Triclinic V3Mo3Al from first principles

The starting structure is a calculated one from the Alexandria database (agm005908674).

We optimised the atoms and lattice with plane-wave r2SCAN in our DFT code, keeping the symmetry. We then ran the hybrid HSE06 (our DFT code) and the hybrid HSE12 (our DFT code) on the result. For comparison we relaxed it with the machine-learned potential MACE-MPA-0.

Computing times, on virtual CPUs of a shared Intel Xeon server
Method | k-points | One run
r2SCAN (our DFT code) | 6×6×6 | 96 s on 12 CPUs
r2SCAN (VASP) | 6×6×6 | not given
HSE06 (our DFT code) | 6×6×6 | 3.3 min on 16 CPUs
HSE12 (our DFT code) | 6×6×6 | 3.8 min on 16 CPUs
MACE-MPA-0 | n/a | under 1 s on 1 CPU
One run is the wall time to compute the 14-atom cell from scratch, at fixed geometry with those k-points, plus any analysis of its bands, orbitals and charges, which differs between methods.

HSE06 tends to make a metal's bands too wide and its moments too large, so a GGA is often nearer to measurement. HSE12 tends to make a metal's bands too wide and its moments too large, so a GGA is often nearer to measurement. HSE12 is a refit of the screened hybrid HSE06, with more exact exchange. The density of states is a broadened average over interpolated bands, and can be 20% or more from the value at the Fermi level itself.

Triclinic, P-1 (No. 2), with a = 5.332 Å, b = 6.638 Å, c = 6.716 Å, α = 118.4°, β = 97.7°, γ = 97.1°
Al 2i (0.532, 0.272, 0.423)
V 2i (0.036, 0.285, 0.430), 2i (0.753, 0.007, 0.010), 2i (0.381, 0.153, 0.722)
Mo 2i (0.121, 0.865, 0.293), 2i (0.179, 0.421, 0.145), 2i (0.679, 0.432, 0.148)

Property | Method and value
Formation energy (eV/atom) | r2SCAN gives −0.149, MACE-MPA-0 gives −0.131
Volume per atom (Å³) | r2SCAN gives 14.45, MACE-MPA-0 gives 14.59
Bulk modulus (GPa) | MACE-MPA-0 gives 226
Density of states within 0.4 eV of E_F (states/eV per atom) | r2SCAN gives 0.78, HSE06 gives 0.57, HSE12 gives 0.50

It has no band gap in r2SCAN, and the states at the Fermi level are mainly V d and Mo d. It has none in HSE06 or HSE12 either.

At 0 K, MACE-MPA-0 finds no imaginary vibration in a supercell of 28 atoms.